Relaxed structures: GaAlN2

In GaAlN2, one Ga atom in 8 was replaced by Zn, Cd or Pb. All runs used one cell of 32 atoms, in which the atoms and the lattice relaxed.

Zn substituting for Ga in GaAlN2 (Pmn21), 1 in 8, relaxed in PBEsol (Quantum ESPRESSO):
32
Lattice="0 5.4712 5.1146 0 -5.4672 5.1103 6.2683 -0.002 -5.1125" pbc="T T T"
Al 4.709 -0.443 -2.56
N 3.138 0.42 -1.913
Ga 4.707 -2.257 -0.011
Al 3.131 0.445 -0.004
Ga 4.703 3.211 -0.008
N 3.138 -3.231 0.598
N 1.566 -0.413 0.644
N 4.695 -0.413 0.646
N 3.13 2.238 0.6
Ga 3.154 -3.21 2.545
Zn 0 2.242 2.535
Ga 3.114 2.259 2.547
Al 1.559 -0.441 2.553
Al 4.701 -0.444 2.551
N 1.58 -2.24 3.145
N 4.689 3.229 3.147
N 4.669 -2.209 3.178
N 0 0.353 3.223
N 3.13 0.422 3.2
N 1.599 3.261 3.18
Al 0 -5.014 5.106
Ga 1.561 -2.255 5.101
Al 0 0.443 5.101
Al 3.137 0.447 5.108
Ga 1.565 3.213 5.105
N 0 -3.226 5.649
N 0 2.238 5.72
N 1.573 -0.411 5.758
N 4.703 -0.411 5.757
Al 1.568 -0.442 7.664
Ga 0 2.261 7.67
N 0 0.415 8.305

Cd substituting for Ga in GaAlN2 (Pmn21), 1 in 8, relaxed in PBEsol (Quantum ESPRESSO):
32
Lattice="0 5.5131 5.1462 0 -5.5086 5.1413 6.3035 -0.0023 -5.1438" pbc="T T T"
Al 4.728 -0.469 -2.574
N 3.174 0.441 -1.918
Ga 4.717 -2.265 -0.047
Al 3.146 0.455 -0.001
Ga 4.714 3.245 0.031
N 3.168 -3.258 0.609
N 3.136 2.253 0.611
N 1.569 -0.401 0.656
N 4.705 -0.424 0.659
Ga 3.168 -3.237 2.557
Al 1.575 -0.466 2.57
Al 4.701 -0.424 2.568
Cd 0 2.25 2.554
Ga 3.136 2.274 2.56
N 1.593 -2.272 3.137
N 4.711 3.239 3.139
N 3.129 0.443 3.225
N 4.579 -2.148 3.259
N 0 0.21 3.304
N 1.725 3.363 3.261
Al 0 -5.063 5.102
Ga 1.587 -2.262 5.097
Al 3.157 0.457 5.143
Al 0 0.419 5.165
Ga 1.59 3.248 5.175
N 0 -3.245 5.523
N 0 2.25 5.742
N 1.598 -0.422 5.802
N 4.735 -0.398 5.8
Al 1.603 -0.421 7.712
Ga 0 2.27 7.718
N 0 0.403 8.327

Pb substituting for Ga in GaAlN2 (Pmn21), 1 in 8, relaxed in PBEsol (Quantum ESPRESSO):
32
Lattice="0 5.5116 5.1547 0 -5.5254 5.1694 6.3586 0.0069 -5.162" pbc="T T T"
Al 4.758 -0.485 -2.578
N 3.215 0.449 -1.921
Ga 4.737 -2.262 -0.081
Al 3.171 0.459 0.004
Ga 4.744 3.248 0.057
N 3.204 -3.259 0.617
N 3.154 2.26 0.609
N 1.574 -0.387 0.664
N 4.735 -0.43 0.672
Ga 3.177 -3.238 2.573
Al 1.6 -0.492 2.584
Al 4.719 -0.411 2.585
Pb 0 2.266 2.561
Ga 3.181 2.28 2.565
N 1.603 -2.294 3.125
N 4.756 3.224 3.118
N 3.143 0.443 3.241
N 4.584 -2.136 3.297
N 1.775 3.383 3.29
N 0 0.141 3.358
Al 0 -5.094 5.099
Ga 1.621 -2.269 5.081
Al 0 0.385 5.23
Al 3.187 0.452 5.166
Ga 1.614 3.241 5.219
N 0 -3.244 5.469
N 0 2.239 5.741
N 1.624 -0.437 5.835
N 4.784 -0.394 5.826
Al 1.64 -0.418 7.747
Ga 0 2.267 7.739
N 0 0.375 8.335
